PbCd5S5Te (Cm)

This crystal was derived from MgCd5Se5Te (Cm; itself made from CdSe by substitution) by replacing Mg by Pb, then replacing Se by S.

VASP relaxed the cell in PBEsol, with PBE PAW potentials (S, Cd, Te, Pb_d), a 450 eV cutoff, Gaussian smearing of 0.02 eV. That geometry also served for the hybrid HSE06@PBE (GPAW). A copy was also relaxed with the machine-learned potential PET-OMat-S+D3(BJ).

Computing times, on virtual CPUs of a shared server
Method | k-points | One run
PBEsol (VASP) | 6×6×2 | not given
HSE06@PBE (GPAW) | 3×3×1 | 2.1 min on 4 CPUs
PET-OMat-S+D3(BJ) | n/a | under 1 s on 1 CPU
One run is the wall time to compute the 12-atom cell from scratch, at fixed geometry with those k-points, plus any analysis of its bands, orbitals and charges, which differs between methods.

Spin-orbit coupling is left out of the properties listed below, though the crystal holds Pb and Te. The formation energy's elemental references include the S8 molecule.

Monoclinic, Cm (No. 8), with a = 14.458 Å, b = 4.257 Å, c = 12.156 Å, β = 119.4°
Pb 2a (0.3044, 0, 0.6357)
S 2a (0.4808, 0, 0.8641), 2a (0.8557, 0, 0.5340), 2a (0.5227, 0, 0.3914), 2a (0.8357, 0, 0.0466), 2a (0.1580, 0, 0.7405)
Cd 2a (0.9728, 0, 0.9752), 2a (0.0188, 0, 0.5093), 2a (0.6733, 0, 0.3396), 2a (0.3569, 0, 0.1730), 2a (0.6499, 0, 0.8464)
Te 2a (0.1710, 0, 0.1943)

Pb has 4 S at 2.69 to 2.96 Å.

At 0 K, PET-OMat-S+D3(BJ) finds almost no stiffness against one strain.

Property | Method and value
Band gap (eV) | PBEsol gives 1.18, HSE06@PBE gives 1.98
Formation energy (eV/atom) | PBEsol gives −0.497, PET-OMat-S+D3(BJ) gives −0.554
Volume per atom (Å³) | PBEsol gives 27.15, PET-OMat-S+D3(BJ) gives 27.50
Harmonic-mean electron mass (m_e) | PBEsol gives 0.383

In PBEsol the gap is direct; the valence edge is mainly Te p.